Relaxed structures from a DFT study of P on B's site in BN (F-43m)

They can include metastable forms and reference structures, such as a clean host or a free molecule. Learned potentials proposed many of the starting structures, and made any amorphous part.

A periodic cell (B139N140P), relaxed in r2SCAN:
280
Lattice="0 -10.829 -7.2194 10.829 7.2194 0 7.2194 0 10.829" pbc="T T T"
P 10.692 -3.407 -7.017
N 1.15 -9.897 -6.286
N 2.745 -8.095 -6.312
N 9.853 -4.629 -6.261
B 10.575 -2.08 -5.691
B 3.626 -9.016 -5.404
B 1.796 -7.227 -5.38
B 5.413 -7.22 -5.41
B 7.198 -5.425 -5.41
B 8.963 -3.628 -5.371
N 2.744 -9.923 -4.484
N 0.956 -8.071 -4.462
N 4.521 -8.118 -4.504
N 2.724 -6.298 -4.505
N 6.31 -6.321 -4.507
N 4.515 -4.504 -4.508
N 8.085 -4.531 -4.495
N 6.311 -2.705 -4.508
N 9.884 -2.748 -4.49
B 1.795 -8.99 -3.619
B 3.61 -7.212 -3.602
B 7.216 -7.221 -3.605
B 1.809 -5.412 -3.602
B 5.41 -5.411 -3.604
B 9.015 -5.42 -3.596
B 3.609 -3.605 -3.604
B 7.204 -3.61 -3.597
B 10.826 -3.604 -3.607
B 5.413 -1.802 -3.606
B 9.028 -1.804 -3.605
B 10.862 -0.015 -3.626
N 2.723 -8.115 -2.69
N 6.319 -8.12 -2.701
N 4.514 -6.31 -2.7
N 8.118 -6.32 -2.701
N 2.708 -4.502 -2.7
N 6.309 -4.509 -2.699
N 9.924 -4.517 -2.705
N 4.51 -2.702 -2.702
N 8.116 -2.708 -2.703
N 11.729 -2.704 -2.712
N 6.319 -0.902 -2.708
N 9.93 -0.904 -2.711
N 8.124 0.9 -2.711
N 11.735 0.919 -2.692
B 3.61 -9.017 -1.803
B 5.413 -7.214 -1.802
B 9.024 -7.219 -1.801
B 3.608 -5.409 -1.8
B 7.217 -5.41 -1.801
B 10.828 -5.414 -1.804
B 1.804 -3.606 -1.799
B 5.411 -3.606 -1.799
B 9.023 -3.608 -1.804
B 12.628 -3.604 -1.813
B 3.611 -1.801 -1.8
B 7.22 -1.805 -1.803
B 10.828 -1.803 -1.814
B 5.422 -0.001 -1.807
B 9.03 -0.003 -1.811
B 12.636 0.007 -1.805
B 7.222 1.8 -1.809
B 10.833 1.805 -1.804
N 4.513 -8.117 -0.899
N 8.123 -8.119 -0.901
N 2.707 -6.31 -0.897
N 6.316 -6.31 -0.903
N 9.927 -6.318 -0.902
N 4.51 -4.506 -0.897
N 8.122 -4.512 -0.901
N 11.729 -4.512 -0.905
N 2.704 -2.7 -0.895
N 6.318 -2.707 -0.899
N 9.925 -2.707 -0.903
N 13.53 -2.706 -0.909
N 0.887 -0.892 -0.89
N 4.52 -0.904 -0.903
N 8.123 -0.903 -0.903
N 11.728 -0.9 -0.905
N 6.32 0.9 -0.904
N 9.926 0.903 -0.902
N 8.119 2.703 -0.905
N 11.73 2.714 -0.896
N 9.919 4.502 -0.905
B 5.41 -9.018 -0.009
B 3.606 -7.213 -0.001
B 7.22 -7.207 -0.007
B 5.413 -5.408 0.001
B 9.026 -5.413 0
B 12.631 -5.415 -0.005
B 3.61 -3.607 0.006
B 7.221 -3.609 0.002
B 10.826 -3.608 -0.004
B 14.423 -3.61 -0.015
B 1.812 -1.805 0.018
B 5.421 -1.807 0.002
B 9.025 -1.805 -0.001
B 12.625 -1.802 -0.008
B 3.631 -0.002 0
B 7.223 -0.002 -0.001
B 10.827 0 -0.003
B 5.418 1.803 -0.001
B 9.022 1.8 -0.002
B 12.633 1.808 0.002
B 7.207 3.596 -0.002
B 10.827 3.603 0.003
B 8.987 5.358 -0.014
N 6.315 -8.104 0.889
N 4.509 -6.31 0.901
N 8.125 -6.316 0.903
N 11.732 -6.317 0.9
N 2.707 -4.51 0.906
N 6.32 -4.512 0.903
N 9.927 -4.512 0.901
N 13.531 -4.514 0.898
N 4.521 -2.712 0.906
N 8.123 -2.708 0.904
N 11.727 -2.706 0.899
N 15.319 -2.706 0.882
N 2.738 -0.918 0.911
N 6.321 -0.904 0.904
N 9.925 -0.902 0.902
N 13.525 -0.899 0.894
N 4.522 0.901 0.905
N 8.121 0.901 0.904
N 11.727 0.905 0.903
N 6.313 2.702 0.904
N 9.922 2.706 0.905
N 8.1 4.492 0.903
N 11.732 4.507 0.911
B 16.206 -3.622 1.747
B 7.23 -8.989 1.756
B 5.407 -7.206 1.8
B 9.032 -7.215 1.804
B 3.608 -5.411 1.807
B 7.221 -5.413 1.805
B 10.828 -5.414 1.804
B 5.42 -3.612 1.807
B 9.025 -3.611 1.806
B 12.626 -3.61 1.8
B 3.628 -1.816 1.81
B 7.222 -1.806 1.806
B 10.826 -1.805 1.803
B 14.415 -1.8 1.791
B 1.9 -0.005 1.843
B 5.421 -0.002 1.809
B 9.024 -0.002 1.805
B 12.627 0.003 1.802
B 7.218 1.801 1.807
B 10.827 1.803 1.807
B 9.017 3.597 1.81
B 12.639 3.604 1.812
B 10.837 5.364 1.84
N 6.244 -9.87 2.589
N 8.13 -8.126 2.71
N 6.317 -6.315 2.703
N 9.93 -6.315 2.708
N 4.513 -4.512 2.708
N 8.124 -4.513 2.708
N 11.729 -4.512 2.705
N 15.336 -4.517 2.7
N 6.321 -2.709 2.71
N 9.926 -2.707 2.708
N 13.526 -2.708 2.701
N 4.522 -0.905 2.714
N 8.123 -0.903 2.709
N 11.728 -0.901 2.706
N 15.303 -0.886 2.686
N 6.319 0.902 2.712
N 9.925 0.902 2.709
N 13.527 0.909 2.706
N 8.118 2.704 2.712
N 11.728 2.707 2.711
N 9.921 4.496 2.725
N 13.54 4.51 2.711
N 11.738 6.319 2.702
B 9.12 -8.987 3.605
B 7.219 -7.215 3.616
B 10.844 -7.205 3.616
B 5.415 -5.414 3.61
B 9.024 -5.418 3.616
B 12.632 -5.413 3.609
B 7.222 -3.613 3.611
B 10.826 -3.61 3.61
B 14.421 -3.61 3.606
B 5.42 -1.807 3.612
B 9.024 -1.806 3.611
B 12.627 -1.803 3.609
B 16.183 -1.76 3.589
B 3.626 0.005 3.625
B 7.221 -0.001 3.612
B 10.827 0 3.611
B 14.423 0.012 3.606
B 5.418 1.807 3.616
B 9.023 1.802 3.613
B 12.631 1.807 3.611
B 10.827 3.601 3.621
B 14.441 3.608 3.612
B 12.639 5.413 3.614
N 8.123 -6.319 4.515
N 11.741 -6.308 4.514
N 6.318 -4.513 4.511
N 9.928 -4.51 4.514
N 13.53 -4.514 4.511
N 4.514 -2.709 4.513
N 8.123 -2.708 4.514
N 11.728 -2.706 4.513
N 15.312 -2.712 4.505
N 6.321 -0.904 4.515
N 9.925 -0.902 4.514
N 13.528 -0.899 4.51
N 17.104 -0.88 4.47
N 4.523 0.903 4.523
N 8.122 0.902 4.515
N 11.729 0.903 4.513
N 15.335 0.906 4.509
N 9.925 2.703 4.518
N 13.535 2.708 4.512
N 11.732 4.511 4.513
N 13.539 6.316 4.513
B 7.221 -5.421 5.416
B 10.832 -5.409 5.422
B 5.416 -3.614 5.413
B 9.024 -3.611 5.417
B 12.63 -3.607 5.417
B 7.221 -1.807 5.414
B 10.827 -1.804 5.417
B 14.426 -1.801 5.416
B 5.418 -0.001 5.416
B 9.025 -0.001 5.415
B 12.631 0.001 5.415
B 16.249 0.005 5.414
B 7.221 1.806 5.416
B 10.83 1.803 5.417
B 14.439 1.805 5.412
B 12.634 3.61 5.415
B 14.438 5.413 5.413
N 8.123 -4.51 6.32
N 6.317 -2.71 6.315
N 9.925 -2.704 6.321
N 8.123 -0.902 6.319
N 11.729 -0.901 6.319
N 15.342 -0.904 6.313
N 6.318 0.903 6.32
N 9.928 0.902 6.318
N 13.538 0.902 6.314
N 17.15 0.9 6.314
N 11.733 2.707 6.316
N 15.342 2.705 6.315
N 13.536 4.511 6.315
N 15.339 6.315 6.314
B 7.219 -3.613 7.219
B 9.023 -1.804 7.223
B 7.22 0 7.214
B 10.831 0.001 7.22
B 14.443 -0.002 7.216
B 9.031 1.809 7.215
B 12.639 1.804 7.215
B 16.25 1.797 7.214
B 10.832 3.611 7.218
B 14.439 3.605 7.214
B 16.239 5.406 7.21
N 8.118 -2.702 8.128
N 6.31 -0.906 8.112
N 9.923 -0.898 8.129
N 8.125 0.908 8.117
N 11.74 0.902 8.115
N 9.932 2.708 8.12
N 13.539 2.706 8.118
N 17.146 2.705 8.121
N 15.338 4.508 8.117
B 7.205 -1.807 9.023
B 9.032 0.015 9.025
B 10.848 1.807 9.014
B 12.636 3.608 9.02
B 16.239 3.599 9.015
B 14.43 5.408 9.016
N 9.958 0.908 9.912
N 11.74 2.71 9.924
N 13.534 4.51 9.923

A periodic cell (B139N140P, charge +1, atomic moments summing to 0.5 μB), relaxed in r2SCAN:
280
Lattice="0 -10.829 -7.2194 10.829 7.2194 0 7.2194 0 10.829" pbc="T T T"
N 1.023 -9.871 -6.262
N 2.725 -8.104 -6.316
N 9.871 -4.632 -6.262
B 3.622 -9.02 -5.41
B 1.808 -7.207 -5.411
B 5.414 -7.218 -5.414
B 7.209 -5.416 -5.411
B 8.998 -3.6 -5.388
B 10.82 -1.779 -5.389
N 2.725 -9.925 -4.495
N 0.904 -8.11 -4.501
N 4.513 -8.119 -4.509
N 2.708 -6.312 -4.51
N 6.314 -6.316 -4.511
N 4.51 -4.508 -4.51
N 8.11 -4.512 -4.501
N 6.313 -2.705 -4.509
N 9.93 -2.71 -4.505
B 1.807 -9.021 -3.6
B 3.61 -7.215 -3.607
B 7.218 -7.219 -3.609
B 1.804 -5.411 -3.606
B 5.411 -5.411 -3.608
B 9.021 -5.416 -3.6
B 3.606 -3.606 -3.606
B 7.209 -3.607 -3.6
B 10.83 -3.611 -3.6
B 5.411 -1.802 -3.606
B 9.02 -1.801 -3.6
B 10.828 0.008 -3.601
N 2.708 -8.12 -2.705
N 6.317 -8.12 -2.707
N 4.511 -6.312 -2.706
N 8.121 -6.316 -2.707
N 2.702 -4.506 -2.703
N 6.311 -4.509 -2.703
N 9.927 -4.512 -2.707
N 4.506 -2.702 -2.703
N 8.12 -2.706 -2.705
N 11.732 -2.708 -2.707
N 6.316 -0.901 -2.707
N 9.925 -0.901 -2.705
N 8.12 0.901 -2.708
N 11.73 0.906 -2.703
B 3.609 -9.023 -1.805
B 5.414 -7.215 -1.807
B 3.606 -5.412 -1.803
B 7.218 -5.41 -1.805
B 10.83 -5.415 -1.803
B 1.801 -3.609 -1.8
B 5.411 -3.605 -1.801
B 9.023 -3.608 -1.803
B 12.633 -3.61 -1.805
B 3.609 -1.801 -1.8
B 7.218 -1.802 -1.802
B 10.827 -1.804 -1.803
B 5.416 0.001 -1.805
B 9.021 0 -1.803
B 12.633 0.001 -1.802
B 7.216 1.801 -1.807
B 10.826 1.803 -1.802
N 4.511 -8.119 -0.905
N 8.124 -8.118 -0.906
N 2.706 -6.316 -0.901
N 6.315 -6.31 -0.906
N 9.928 -6.315 -0.904
N 4.509 -4.509 -0.901
N 8.121 -4.509 -0.903
N 11.731 -4.512 -0.904
N 2.701 -2.701 -0.896
N 6.317 -2.706 -0.901
N 9.927 -2.707 -0.903
N 13.532 -2.707 -0.906
N 0.89 -0.889 -0.888
N 4.513 -0.901 -0.9
N 8.121 -0.902 -0.9
N 11.73 -0.902 -0.903
N 6.315 0.902 -0.903
N 9.924 0.902 -0.901
N 8.118 2.702 -0.905
N 11.73 2.706 -0.9
N 9.92 4.501 -0.907
B 5.411 -9.019 -0.012
B 3.608 -7.218 0
B 7.221 -7.205 -0.013
B 5.414 -5.41 0
B 9.026 -5.41 -0.002
B 12.632 -5.416 -0.003
B 3.611 -3.611 0.005
B 7.22 -3.607 0.001
B 10.828 -3.609 -0.001
B 14.427 -3.612 -0.012
B 1.821 -1.82 0.024
B 5.418 -1.806 0.002
B 9.024 -1.805 0.001
B 12.63 -1.804 -0.001
B 3.622 0 0.001
B 7.218 -0.001 0.001
B 10.827 -0.001 0.002
B 5.416 1.804 -0.001
B 9.021 1.8 0
B 12.634 1.802 0.003
B 7.208 3.598 -0.003
B 10.828 3.597 0.002
B 8.984 5.352 -0.015
N 6.317 -8.104 0.885
N 4.511 -6.315 0.902
N 8.124 -6.312 0.899
N 11.732 -6.316 0.9
N 2.709 -4.515 0.905
N 6.318 -4.511 0.902
N 9.927 -4.51 0.901
N 13.532 -4.513 0.899
N 4.515 -2.709 0.905
N 8.122 -2.706 0.903
N 11.73 -2.707 0.901
N 15.324 -2.706 0.885
N 2.718 -0.907 0.91
N 6.317 -0.903 0.904
N 9.926 -0.903 0.903
N 13.533 -0.902 0.901
N 4.514 0.902 0.904
N 8.12 0.901 0.903
N 11.73 0.902 0.904
N 6.313 2.704 0.903
N 9.925 2.704 0.904
N 8.104 4.495 0.903
N 11.736 4.502 0.91
B 7.234 -8.983 1.742
B 16.203 -3.624 1.742
B 5.412 -7.209 1.802
B 9.032 -7.208 1.797
B 3.611 -5.416 1.807
B 7.221 -5.41 1.803
B 10.831 -5.41 1.802
B 5.417 -3.612 1.808
B 9.024 -3.608 1.805
B 12.63 -3.609 1.802
B 3.622 -1.815 1.813
B 7.22 -1.806 1.806
B 10.828 -1.804 1.805
B 14.428 -1.801 1.802
B 1.868 -0.014 1.845
B 5.419 -0.002 1.808
B 9.024 -0.001 1.806
B 12.632 0 1.806
B 7.218 1.802 1.806
B 10.828 1.8 1.808
B 9.02 3.597 1.809
B 12.643 3.598 1.813
B 10.844 5.352 1.845
N 6.261 -9.871 2.587
N 8.127 -8.12 2.702
N 6.319 -6.316 2.706
N 9.93 -6.312 2.705
N 4.513 -4.514 2.709
N 8.123 -4.512 2.707
N 11.731 -4.51 2.706
N 15.34 -4.517 2.702
N 6.318 -2.709 2.708
N 9.926 -2.706 2.707
N 13.534 -2.708 2.706
N 4.517 -0.906 2.711
N 8.121 -0.903 2.708
N 11.731 -0.902 2.708
N 15.33 -0.892 2.706
N 6.318 0.902 2.709
N 9.926 0.901 2.709
N 13.533 0.904 2.708
N 8.12 2.705 2.709
N 11.733 2.703 2.71
N 9.926 4.495 2.724
N 13.54 4.508 2.711
N 11.737 6.312 2.708
B 9.087 -8.983 3.595
B 7.222 -7.208 3.609
B 10.841 -7.206 3.607
B 5.415 -5.414 3.611
B 9.026 -5.41 3.609
B 12.632 -5.413 3.608
B 7.22 -3.61 3.609
B 10.828 -3.607 3.61
B 14.428 -3.61 3.609
B 5.418 -1.809 3.612
B 9.024 -1.805 3.61
B 12.63 -1.803 3.611
B 16.217 -1.779 3.619
B 3.622 -0.003 3.621
B 7.221 -0.001 3.61
B 10.829 -0.001 3.611
B 14.43 0.007 3.611
B 5.417 1.805 3.611
B 9.024 1.802 3.611
B 12.634 1.803 3.613
B 10.831 3.597 3.622
B 14.442 3.605 3.614
B 12.641 5.406 3.619
P 17.931 -3.492 3.727
N 8.123 -6.314 4.512
N 11.734 -6.312 4.512
N 6.318 -4.514 4.512
N 9.926 -4.509 4.514
N 13.534 -4.512 4.512
N 4.514 -2.711 4.513
N 8.121 -2.708 4.513
N 11.73 -2.706 4.513
N 15.333 -2.711 4.509
N 6.318 -0.903 4.513
N 9.926 -0.902 4.513
N 13.533 -0.901 4.514
N 17.15 -0.895 4.509
N 4.516 0.902 4.516
N 8.122 0.903 4.513
N 11.732 0.901 4.514
N 15.34 0.903 4.513
N 9.927 2.703 4.516
N 13.538 2.705 4.514
N 11.733 4.509 4.515
N 13.539 6.314 4.514
B 7.219 -5.412 5.416
B 10.829 -5.409 5.416
B 5.414 -3.614 5.413
B 9.023 -3.607 5.416
B 12.63 -3.606 5.416
B 7.219 -1.807 5.412
B 10.827 -1.804 5.416
B 14.428 -1.801 5.418
B 5.415 -0.002 5.413
B 9.025 0 5.412
B 12.631 0 5.418
B 16.24 0.009 5.418
B 7.221 1.808 5.411
B 10.832 1.804 5.415
B 14.438 1.804 5.416
B 9.026 3.612 5.414
B 12.636 3.607 5.415
B 14.439 5.409 5.414
N 8.12 -4.51 6.32
N 6.315 -2.71 6.315
N 9.922 -2.703 6.322
N 8.12 -0.901 6.316
N 11.727 -0.901 6.321
N 15.342 -0.904 6.316
N 6.317 0.904 6.315
N 9.928 0.904 6.315
N 13.536 0.901 6.317
N 17.145 0.904 6.319
N 11.733 2.707 6.316
N 15.34 2.706 6.317
N 13.536 4.51 6.316
N 15.339 6.314 6.313
B 7.215 -3.611 7.219
B 9.02 -1.801 7.22
B 7.219 0.001 7.208
B 10.83 0.004 7.219
B 14.438 0 7.22
B 9.033 1.813 7.208
B 12.635 1.805 7.217
B 16.24 1.803 7.218
B 10.832 3.613 7.216
B 14.435 3.606 7.217
B 16.237 5.405 7.208
N 8.116 -2.701 8.129
N 6.31 -0.907 8.112
N 9.92 -0.897 8.129
N 8.126 0.91 8.111
N 11.734 0.904 8.12
N 9.93 2.711 8.118
N 13.535 2.705 8.12
N 17.143 2.704 8.12
N 15.338 4.508 8.118
B 7.196 -1.819 9.01
B 9.039 0.023 9.009
B 10.841 1.812 9.015
B 12.634 3.611 9.019
B 16.236 3.597 9.016
B 14.429 5.408 9.016
N 9.937 0.909 9.922
N 11.735 2.71 9.924
N 13.534 4.511 9.924

A periodic cell (B63N64P, charge +2), relaxed in HSE06:
128
Lattice="-7.2194 0 7.2194 0 7.2194 7.2194 -7.2194 7.2194 0" pbc="T T T"
B -1.851 1.85 0.029
B -3.609 3.609 0.009
B -5.368 5.367 0.028
B -3.62 1.813 1.815
B -5.406 3.598 1.814
B -1.813 3.62 1.815
B -3.599 5.405 1.814
B -1.85 0.028 1.851
B -0.028 1.85 1.851
B -7.191 5.367 1.852
B -5.369 7.191 1.851
N -2.709 2.709 2.709
N -4.51 4.51 2.708
N -6.313 6.313 2.711
N -8.125 8.125 2.711
B -3.61 0.007 3.61
B -5.406 1.812 3.601
B -1.813 1.813 3.622
B -7.211 3.609 3.611
B -3.61 3.609 3.611
B -0.008 3.61 3.61
B -9.023 5.415 3.618
B -5.406 5.405 3.622
B -1.813 5.406 3.601
B -7.219 7.219 3.626
B -3.609 7.211 3.611
B -5.416 9.022 3.618
N -4.51 2.708 4.51
N -6.315 4.512 4.512
N -2.709 4.51 4.51
N -8.121 6.317 4.511
N -4.513 6.315 4.511
N -9.927 8.123 4.511
N -6.317 8.121 4.511
N -8.123 9.926 4.512
B -5.369 0.025 5.369
B -3.599 1.812 5.408
B -7.193 1.851 5.369
B -9.024 3.618 5.417
B -5.406 3.619 5.408
B -1.812 3.599 5.408
B -10.82 5.415 5.417
B -7.217 5.417 5.418
B -3.62 5.406 5.407
B -0.027 5.368 5.369
B -9.021 7.221 5.418
B -5.417 7.217 5.418
B -1.851 7.192 5.37
B -7.222 9.02 5.419
B -3.618 9.023 5.416
B -5.415 10.82 5.416
N -6.313 2.711 6.313
N -8.121 4.512 6.316
N -4.512 4.512 6.314
N -9.926 6.318 6.317
N -6.316 6.316 6.316
N -2.712 6.312 6.312
N -11.728 8.124 6.312
N -8.122 8.121 6.317
N -4.513 8.121 6.316
N -9.926 9.926 6.314
N -6.317 9.925 6.316
N -8.124 11.727 6.313
B -5.369 1.849 7.194
B -7.22 3.624 7.22
B -3.61 3.609 7.213
B -9.022 5.417 7.222
B -5.417 5.417 7.218
B -1.849 5.369 7.193
B -10.815 7.219 7.22
B -7.219 7.219 7.22
B -3.624 7.219 7.22
P -0.001 7.219 7.218
B -9.022 9.021 7.218
B -5.418 9.021 7.222
B -7.219 10.813 7.22
N -8.126 2.712 8.124
N -9.926 4.512 8.123
N -6.318 4.512 8.12
N -11.727 6.312 8.125
N -8.122 6.317 8.12
N -4.512 6.317 8.12
N -9.926 8.12 8.12
N -6.316 8.121 8.121
N -2.712 8.126 8.125
N -11.727 9.931 8.119
N -8.121 9.925 8.12
N -4.512 9.926 8.123
N -9.931 11.727 8.118
N -6.313 11.727 8.124
N -13.501 8.157 8.157
N -8.157 13.499 8.158
B -5.416 3.617 9.024
B -7.222 5.417 9.022
B -3.618 5.415 9.024
B -9.021 7.217 9.023
B -5.417 7.221 9.023
B -10.821 9.022 9.023
B -7.217 9.021 9.022
B -9.023 10.82 9.023
N -8.124 4.513 9.925
N -9.926 6.314 9.925
N -6.318 6.317 9.925
N -11.726 8.118 9.93
N -8.121 8.121 9.925
N -4.512 8.123 9.925
N -13.539 9.931 9.93
N -9.926 9.925 9.924
N -6.314 9.926 9.925
N -11.732 11.731 9.925
N -8.12 11.726 9.93
N -9.931 13.539 9.929
B -5.415 5.415 10.821
B -7.219 7.219 10.815
B -9.023 9.023 10.821
B -10.829 10.828 10.829
N -8.125 6.313 11.726
N -9.931 8.12 11.726
N -6.313 8.125 11.727
N -11.732 9.925 11.73
N -8.121 9.931 11.725
N -13.538 11.726 11.725
N -9.926 11.732 11.731
N -11.726 13.537 11.726
N -8.159 8.159 13.498
N -9.931 9.93 13.537
N -11.726 11.726 13.537
N -13.5 13.498 13.499

A periodic cell (B63N64P, charge +1, net moment 1 μB), relaxed in HSE06:
128
Lattice="-7.2194 0 7.2194 0 7.2194 7.2194 -7.2194 7.2194 0" pbc="T T T"
B -1.827 1.829 0.013
B -3.611 3.613 0.006
B -5.398 5.4 0.025
P -0.112 0.115 0.116
B -1.827 0.01 1.83
B -3.612 1.805 1.808
B -0.008 1.828 1.83
B -5.404 3.599 1.81
B -3.597 5.407 1.81
N -2.701 2.704 2.704
N -4.505 4.508 2.706
N -6.31 6.311 2.706
N -8.114 8.116 2.715
B -3.612 0.004 3.616
B -5.404 1.808 3.602
B -7.213 3.609 3.611
B -3.604 3.606 3.608
B -0.001 3.614 3.616
B -9.026 5.416 3.62
B -5.405 5.407 3.616
B -1.806 5.407 3.602
B -7.215 7.217 3.621
B -3.607 7.216 3.612
B -9.022 9.024 3.617
B -5.412 9.028 3.62
N -4.505 2.706 4.508
N -6.312 4.511 4.511
N -2.704 4.507 4.507
N -8.118 6.315 4.513
N -4.509 6.314 4.511
N -9.923 8.121 4.511
N -6.313 8.121 4.512
N -8.119 9.925 4.511
B -5.399 0.022 5.402
B -9.026 3.619 5.417
B -5.404 3.615 5.409
B -10.829 5.419 5.42
B -7.215 5.415 5.417
B -3.612 5.406 5.408
B -0.02 5.401 5.403
B -9.019 7.22 5.417
B -5.413 7.217 5.416
B -10.817 9.027 5.409
B -7.218 9.021 5.416
B -3.617 9.027 5.417
B -9.025 10.819 5.409
B -5.417 10.831 5.421
N -6.309 2.707 6.311
N -8.118 4.513 6.315
N -4.509 4.512 6.314
N -9.923 6.317 6.317
N -6.313 6.316 6.316
N -2.706 6.311 6.311
N -11.719 8.126 6.312
N -8.118 8.121 6.316
N -4.511 8.12 6.315
N -9.922 9.925 6.314
N -6.315 9.925 6.317
N -8.124 11.721 6.313
B -7.214 3.62 7.219
B -3.607 3.61 7.218
B -9.019 5.415 7.221
B -5.413 5.414 7.219
B -10.814 7.219 7.221
B -7.216 7.218 7.22
B -3.617 7.217 7.219
B -9.02 9.021 7.219
B -5.413 9.022 7.221
B -12.569 9.064 7.206
B -7.217 10.817 7.221
B -9.061 12.572 7.206
N -8.114 2.715 8.116
N -9.922 4.511 8.121
N -6.313 4.513 8.121
N -11.719 6.313 8.126
N -8.119 6.316 8.121
N -4.511 6.315 8.12
N -9.922 8.122 8.122
N -6.314 8.12 8.12
N -2.713 8.116 8.117
N -11.714 9.941 8.123
N -8.119 9.924 8.121
N -4.509 9.924 8.122
N -9.939 11.717 8.123
N -6.311 11.721 8.127
N -13.407 8.183 8.18
N -8.182 13.41 8.18
B -9.022 3.614 9.026
B -5.412 3.619 9.03
B -7.217 5.415 9.024
B -3.617 5.415 9.029
B -9.02 7.217 9.024
B -5.413 7.219 9.023
B -10.817 9.027 9.028
B -7.215 9.021 9.023
B -9.024 10.819 9.027
B -12.571 7.204 9.065
B -7.203 12.573 9.065
N -8.12 4.511 9.925
N -9.923 6.314 9.925
N -6.315 6.317 9.925
N -11.714 8.123 9.941
N -8.119 8.122 9.925
N -4.509 8.121 9.924
N -13.534 9.938 9.938
N -9.925 9.929 9.928
N -6.312 9.924 9.925
N -11.733 11.736 9.932
N -8.122 11.717 9.941
N -9.936 13.536 9.937
B -5.417 5.419 10.834
B -7.217 7.219 10.82
B -9.024 9.026 10.821
B -10.831 10.832 10.834
N -8.124 6.313 11.722
N -9.938 8.123 11.718
N -6.311 8.128 11.722
N -11.733 9.931 11.735
N -8.121 9.941 11.717
N -13.54 11.738 11.739
N -9.929 11.735 11.734
N -11.736 13.542 11.739
B -9.061 7.204 12.575
B -7.202 9.063 12.575
N -8.181 8.182 13.413
N -9.936 9.938 13.536
N -11.735 11.738 13.542
N -13.542 13.545 13.547

A periodic cell (B63N64P), relaxed in HSE06:
128
Lattice="-7.2194 0 7.2194 0 7.2194 7.2194 -7.2194 7.2194 0" pbc="T T T"
B -3.621 3.635 0.017
B -5.412 5.434 0.033
P -0.137 0.211 0.214
B -0.254 1.535 1.54
B -3.619 1.816 1.82
B -5.41 3.617 1.821
B -7.211 5.379 1.853
N -2.704 2.714 2.716
N -4.508 4.52 2.719
N -6.31 6.331 2.714
N -8.162 8.09 2.74
B -5.41 1.819 3.621
B -7.218 3.623 3.627
B -3.602 3.618 3.62
B -9.033 5.427 3.636
B -5.408 5.425 3.626
B -1.798 5.414 3.614
B -10.841 7.233 3.638
B -7.221 7.236 3.626
B -9.015 9.034 3.625
N -4.506 2.719 4.521
N -6.314 4.524 4.524
N -2.704 4.52 4.521
N -8.12 6.325 4.526
N -4.511 6.328 4.523
N -9.923 8.134 4.524
N -6.319 8.136 4.521
N -8.116 9.935 4.521
B -5.412 0.029 5.438
B -7.209 1.852 5.383
B -9.033 3.634 5.43
B -5.407 3.624 5.426
B -10.833 5.435 5.439
B -7.22 5.427 5.429
B -3.615 5.419 5.422
B -0.01 5.428 5.431
B -9.019 7.232 5.429
B -5.421 7.234 5.423
B -10.812 9.037 5.419
B -7.218 9.036 5.422
B -3.627 9.046 5.424
B -9.017 10.83 5.418
B -5.418 10.851 5.432
N -6.308 2.715 6.331
N -8.12 4.525 6.327
N -4.511 4.522 6.328
N -9.92 6.33 6.332
N -6.318 6.327 6.328
N -2.711 6.323 6.324
N -11.702 8.142 6.318
N -8.119 8.133 6.33
N -4.52 8.133 6.326
N -9.919 9.939 6.326
N -6.318 9.941 6.331
N -8.126 11.736 6.328
B -7.22 3.623 7.239
B -9.02 5.426 7.235
B -5.42 5.42 7.236
B -10.81 7.231 7.235
B -7.219 7.229 7.233
B -3.628 7.227 7.23
B -9.019 9.036 7.232
B -5.419 9.036 7.232
B -12.539 9.074 7.229
B -1.862 9.077 7.215
B -10.825 10.842 7.237
B -7.22 10.835 7.233
B -9.06 12.589 7.222
N -8.16 2.737 8.092
N -9.923 4.522 8.136
N -6.318 4.519 8.136
N -11.704 6.318 8.144
N -8.119 6.328 8.134
N -4.52 6.325 8.134
N -9.917 8.135 8.136
N -6.318 8.134 8.136
N -2.735 8.126 8.128
N -8.121 9.939 8.138
N -4.516 9.94 8.135
N -11.699 9.963 8.14
N -9.939 11.731 8.137
N -6.317 11.74 8.141
N -13.287 8.176 8.171
N -8.199 13.426 8.194
B -9.014 3.62 9.038
B -10.812 5.417 9.04
B -7.217 5.418 9.038
B -3.627 5.421 9.049
B -9.019 7.229 9.038
B -5.419 7.229 9.04
B -10.816 9.043 9.046
B -7.218 9.035 9.039
B -9.027 10.835 9.044
B -12.543 7.228 9.076
B -12.646 10.832 9.073
B -9.081 14.432 9.079
N -8.116 4.52 9.936
N -9.919 6.325 9.94
N -6.318 6.33 9.942
N -8.121 8.135 9.941
N -4.517 8.134 9.942
N -9.924 9.944 9.946
N -6.315 9.94 9.94
N -11.726 11.758 9.95
N -11.7 8.14 9.963
N -13.485 9.993 9.994
N -8.123 11.733 9.956
N -9.96 13.537 9.958
B -10.825 7.234 10.845
B -7.219 7.23 10.839
B -9.027 9.041 10.838
B -12.648 9.071 10.835
B -14.409 10.827 10.83
B -10.836 10.849 10.852
B -12.637 12.649 10.855
N -8.127 6.327 11.737
N -9.939 8.136 11.733
N -6.316 8.14 11.742
N -8.124 9.954 11.736
N -11.726 9.948 11.759
N -13.539 11.765 11.767
N -9.931 11.752 11.752
N -11.741 13.559 11.761
B -9.059 7.219 12.594
N -8.197 8.195 13.429
N -9.959 9.956 13.537
N -11.742 11.759 13.561
N -13.559 13.568 13.571
